Relaxed structures: GaAlP2

In GaAlP2, one Al atom in 6 (site 1 of 2) was replaced by Mg or Sn. All runs used one cell of 24 atoms, in which the atoms and the lattice relaxed.

GaAlP2 (Pmm2), relaxed in GAM (VASP):
{"group": "Pmm2", "cell": {"a": 3.883, "b": 11.648, "c": 5.488}, "sites": [["Al", "1a", 0, 0, 0.9995], ["Al", "2h", 0.5, 0.1656, 0.4997], ["Ga", "1d", 0.5, 0.5, 0.5007], ["Ga", "2g", 0, 0.3323, 0.0005], ["P", "1b", 0, 0.5, 0.2489], ["P", "1c", 0.5, 0, 0.7508], ["P", "2g", 0, 0.1649, 0.252], ["P", "2h", 0.5, 0.3316, 0.7478]]}

GaAlP2 (Pmm2), relaxed in r2SCAN+D3(BJ)+SOC (our DFT code):
{"group": "Pmm2", "cell": {"a": 3.849, "b": 11.55, "c": 5.439}, "sites": [["Al", "1a", 0, 0, 0.9999], ["Al", "2h", 0.5, 0.1673, 0.4997], ["Ga", "1d", 0.5, 0.5, 0.5004], ["Ga", "2g", 0, 0.3343, 0], ["P", "1b", 0, 0.5, 0.251], ["P", "1c", 0.5, 0, 0.7492], ["P", "2g", 0, 0.1673, 0.2496], ["P", "2h", 0.5, 0.3338, 0.7504]]}

GaAlP2 (Pmm2), relaxed in HSE06 (VASP):
{"group": "Pmm2", "cell": {"a": 3.864, "b": 11.593, "c": 5.462}, "sites": [["Al", "1a", 0, 0, 0.0001], ["Al", "2h", 0.5, 0.1668, 0.4999], ["Ga", "1d", 0.5, 0.5, 0.5001], ["Ga", "2g", 0, 0.3337, 0.9999], ["P", "1b", 0, 0.5, 0.2502], ["P", "1c", 0.5, 0, 0.7501], ["P", "2g", 0, 0.1667, 0.2502], ["P", "2h", 0.5, 0.3333, 0.7497]]}

Mg substituting for Al (site 1 of 2) in GaAlP2 (Pmm2), 1 in 6, relaxed in r2SCAN (our DFT code):
{"group": "Amm2", "cell": {"a": 11.636, "b": 7.755, "c": 11.005}, "sites": [["Al", "2a", 0, 0, 0.5039], ["Al", "8f", 0.1683, 0.2486, 0.7507], ["Ga", "4c", 0.3337, 0, 0.4998], ["Ga", "4c", 0.3363, 0, 0.9989], ["Ga", "4e", 0.5, 0.2497, 0.2488], ["Mg", "2a", 0, 0, 0.9987], ["P", "2b", 0.5, 0, 0.3743], ["P", "2b", 0.5, 0, 0.8726], ["P", "4c", 0.1669, 0, 0.3758], ["P", "4c", 0.1776, 0, 0.871], ["P", "4d", 0, 0.2416, 0.6326], ["P", "8f", 0.3348, 0.2487, 0.1235]]}

Mg substituting for Al (site 1 of 2) in GaAlP2 (Pmm2), 1 in 6, relaxed in PBEsol (our DFT code):
{"group": "Amm2", "cell": {"a": 11.613, "b": 7.738, "c": 10.981}, "sites": [["Al", "2a", 0, 0, 0.5039], ["Al", "8f", 0.1685, 0.2488, 0.7506], ["Ga", "4c", 0.3338, 0, 0.5], ["Ga", "4c", 0.3367, 0, 0.999], ["Ga", "4e", 0.5, 0.2496, 0.249], ["Mg", "2a", 0, 0, 0.9978], ["P", "2b", 0.5, 0, 0.3744], ["P", "2b", 0.5, 0, 0.8725], ["P", "4c", 0.1671, 0, 0.3761], ["P", "4c", 0.178, 0, 0.8711], ["P", "4d", 0, 0.2423, 0.6325], ["P", "8f", 0.3351, 0.2486, 0.1234]]}

Mg substituting for Al (site 1 of 2) in GaAlP2 (Pmm2), 1 in 6, relaxed in GAM (VASP):
{"group": "Amm2", "cell": {"a": 11.683, "b": 7.797, "c": 11.063}, "sites": [["Al", "2a", 0, 0, 0.5037], ["Al", "8f", 0.1666, 0.2477, 0.7507], ["Ga", "4c", 0.3318, 0, 0.4991], ["Ga", "4c", 0.3341, 0, 0.9989], ["Ga", "4e", 0.5, 0.2499, 0.7488], ["Mg", "2a", 0, 0, 0.0009], ["P", "2b", 0.5, 0, 0.3748], ["P", "2b", 0.5, 0, 0.874], ["P", "4c", 0.1647, 0, 0.374], ["P", "4c", 0.1748, 0, 0.8701], ["P", "4d", 0, 0.2403, 0.6319], ["P", "8f", 0.3327, 0.2492, 0.1246]]}

Mg substituting for Al (site 1 of 2) in GaAlP2 (Pmm2), 1 in 6, relaxed in r2SCAN+D3(BJ)+SOC (our DFT code):
{"group": "Amm2", "cell": {"a": 11.585, "b": 7.72, "c": 10.957}, "sites": [["Al", "2a", 0, 0, 0.5037], ["Al", "8f", 0.1683, 0.2488, 0.7507], ["Ga", "4c", 0.3337, 0, 0.4999], ["Ga", "4c", 0.3364, 0, 0.999], ["Ga", "4e", 0.5, 0.2496, 0.2489], ["Mg", "2a", 0, 0, 0.9984], ["P", "2b", 0.5, 0, 0.3744], ["P", "2b", 0.5, 0, 0.8726], ["P", "4c", 0.167, 0, 0.3759], ["P", "4c", 0.1776, 0, 0.871], ["P", "4d", 0, 0.2419, 0.6324], ["P", "8f", 0.3349, 0.2487, 0.1235]]}

Mg substituting for Al (site 1 of 2) in GaAlP2 (Pmm2), 1 in 6, relaxed in HSE06 (our DFT code):
{"group": "Amm2", "cell": {"a": 11.644, "b": 7.76, "c": 11.026}, "sites": [["Al", "2a", 0, 0, 0.5031], ["Al", "8f", 0.1681, 0.2485, 0.7506], ["Ga", "4c", 0.3333, 0, 0.4998], ["Ga", "4c", 0.3358, 0, 0.9991], ["Ga", "4e", 0.5, 0.2497, 0.2491], ["Mg", "2a", 0, 0, 0.9987], ["P", "2b", 0.5, 0, 0.3746], ["P", "2b", 0.5, 0, 0.8729], ["P", "4c", 0.1665, 0, 0.3754], ["P", "4c", 0.177, 0, 0.8708], ["P", "4d", 0, 0.2411, 0.6325], ["P", "8f", 0.3344, 0.2488, 0.1237]]}

Sn substituting for Al (site 1 of 2) in GaAlP2 (Pmm2), 1 in 6, relaxed in r2SCAN (our DFT code):
{"group": "Amm2", "cell": {"a": 11.745, "b": 7.757, "c": 10.966}, "sites": [["Al", "2a", 0, 0, 0.4988], ["Al", "8f", 0.1717, 0.2471, 0.2499], ["Ga", "4c", 0.3353, 0, 0.5001], ["Ga", "4c", 0.3405, 0, 0.0004], ["Ga", "4e", 0.5, 0.2496, 0.2497], ["P", "2b", 0.5, 0, 0.3748], ["P", "2b", 0.5, 0, 0.8725], ["P", "4c", 0.1677, 0, 0.3769], ["P", "4c", 0.1822, 0, 0.8685], ["P", "4d", 0, 0.2365, 0.6353], ["P", "8f", 0.3354, 0.2491, 0.1243], ["Sn", "2a", 0, 0, 0.9951]]}

Sn substituting for Al (site 1 of 2) in GaAlP2 (Pmm2), 1 in 6, relaxed in PBEsol (our DFT code):
{"group": "Amm2", "cell": {"a": 11.729, "b": 7.736, "c": 10.932}, "sites": [["Al", "2a", 0, 0, 0.4982], ["Al", "8f", 0.1718, 0.2467, 0.2497], ["Ga", "4c", 0.3355, 0, 0.5002], ["Ga", "4c", 0.3407, 0, 0.0006], ["Ga", "4e", 0.5, 0.2494, 0.2499], ["P", "2b", 0.5, 0, 0.3748], ["P", "2b", 0.5, 0, 0.8723], ["P", "4c", 0.1682, 0, 0.3774], ["P", "4c", 0.1824, 0, 0.8687], ["P", "4d", 0, 0.2367, 0.6352], ["P", "8f", 0.3357, 0.2492, 0.1244], ["Sn", "2a", 0, 0, 0.9945]]}

Sn substituting for Al (site 1 of 2) in GaAlP2 (Pmm2), 1 in 6, relaxed in GAM (VASP):
{"group": "Amm2", "cell": {"a": 11.767, "b": 7.837, "c": 11.064}, "sites": [["Al", "2a", 0, 0, 0.499], ["Al", "8f", 0.1702, 0.2497, 0.7501], ["Ga", "4c", 0.3331, 0, 0.4997], ["Ga", "4c", 0.338, 0, 0.9998], ["Ga", "4e", 0.5, 0.2499, 0.2494], ["P", "2b", 0.5, 0, 0.3748], ["P", "2b", 0.5, 0, 0.8733], ["P", "4c", 0.1653, 0, 0.3735], ["P", "4c", 0.1796, 0, 0.8675], ["P", "4d", 0, 0.2293, 0.6358], ["P", "8f", 0.3332, 0.2491, 0.1248], ["Sn", "2a", 0, 0, 0.0017]]}

Sn substituting for Al (site 1 of 2) in GaAlP2 (Pmm2), 1 in 6, relaxed in r2SCAN+D3(BJ)+SOC (our DFT code):
{"group": "Amm2", "cell": {"a": 11.697, "b": 7.721, "c": 10.909}, "sites": [["Al", "2a", 0, 0, 0.4986], ["Al", "8f", 0.1717, 0.2469, 0.2498], ["Ga", "4c", 0.3353, 0, 0.5001], ["Ga", "4c", 0.3405, 0, 0.0005], ["Ga", "4e", 0.5, 0.2495, 0.2497], ["P", "2b", 0.5, 0, 0.3748], ["P", "2b", 0.5, 0, 0.8724], ["P", "4c", 0.1678, 0, 0.3771], ["P", "4c", 0.1821, 0, 0.8686], ["P", "4d", 0, 0.2368, 0.6352], ["P", "8f", 0.3354, 0.2492, 0.1244], ["Sn", "2a", 0, 0, 0.9948]]}

Sn substituting for Al (site 1 of 2) in GaAlP2 (Pmm2), 1 in 6, relaxed in HSE06 (our DFT code):
{"group": "Amm2", "cell": {"a": 11.743, "b": 7.764, "c": 10.998}, "sites": [["Al", "2a", 0, 0, 0.4989], ["Al", "8f", 0.1713, 0.2476, 0.2499], ["Ga", "4c", 0.3347, 0, 0.5002], ["Ga", "4c", 0.34, 0, 0.0004], ["Ga", "4e", 0.5, 0.2496, 0.2499], ["P", "2b", 0.5, 0, 0.375], ["P", "2b", 0.5, 0, 0.8727], ["P", "4c", 0.1672, 0, 0.3764], ["P", "4c", 0.1819, 0, 0.8682], ["P", "4d", 0, 0.2358, 0.6351], ["P", "8f", 0.335, 0.249, 0.1245], ["Sn", "2a", 0, 0, 0.9953]]}
